Rh2NiAl4 (R-3m)

Rh2NiAl4 was built from Pt2NiAl4 (R-3m) by replacing Pt by Rh.

How was it computed?
The geometry is from r2SCAN (our DFT code, 500 eV cutoff) under symmetry constraints. Values from the hybrid HSE06 (our DFT code) and PBEsol (our DFT code) follow a separate relaxation.

Computing times, on virtual CPUs of a shared AMD EPYC server
Method | k-points | One run
r2SCAN (our DFT code) | 10×10×10 | 42 s on 1 CPU
PBEsol (our DFT code) | 10×10×10 | 27 s on 1 CPU
HSE06 (our DFT code) | 8×8×8 | 40 s on 6 CPUs
One run is the wall time to compute the 7-atom cell from scratch, at fixed geometry with those k-points, plus any analysis of its bands, orbitals and charges, which differs between methods.

The properties listed below are for a state with no moment on Ni. HSE06 tends to make a metal's bands too wide and its moments too large, so a GGA is often nearer to measurement. The density of states is a broadened average over interpolated bands, and can be 20% or more from the value at the Fermi level itself.

What does the calculation predict?
Property | Method and value
Formation energy (eV/atom) | r2SCAN gives −0.869, HSE06 gives −0.988, PBEsol gives −0.810
Volume per atom (Å³) | r2SCAN gives 14.15, HSE06 gives 14.06, PBEsol gives 14.08
Bulk modulus (GPa) | r2SCAN gives 166, HSE06 gives 167, PBEsol gives 164
Density of states at E_F (states/eV per atom) | r2SCAN gives 0.28, HSE06 gives 0.21, PBEsol gives 0.30
Shear modulus (GPa) | r2SCAN gives 82, HSE06 gives 86, PBEsol gives 77

It has no band gap in r2SCAN, and the states at the Fermi level are mainly Al p and Rh d. It has none in HSE06 either. RPA@r2SCAN in the program VASP has no result, as it didn't converge within the allowed steps.

What is known of its stability?
At 0 K, PBEsol finds no imaginary vibration at the zone centre.

Where are the atoms?
data_Rh2NiAl4
_symmetry_space_group_name_H-M 'R-3m'
_symmetry_Int_Tables_number 166
_cell_length_a 4.142
_cell_length_b 4.142
_cell_length_c 20.001
_cell_angle_alpha 90
_cell_angle_beta 90
_cell_angle_gamma 120
loop_
_atom_site_label
_atom_site_fract_x
_atom_site_fract_y
_atom_site_fract_z
Al1 0 0 0.1293
Al2 0 0 0.3822
Ni1 0 0 0
Rh1 0 0 0.2555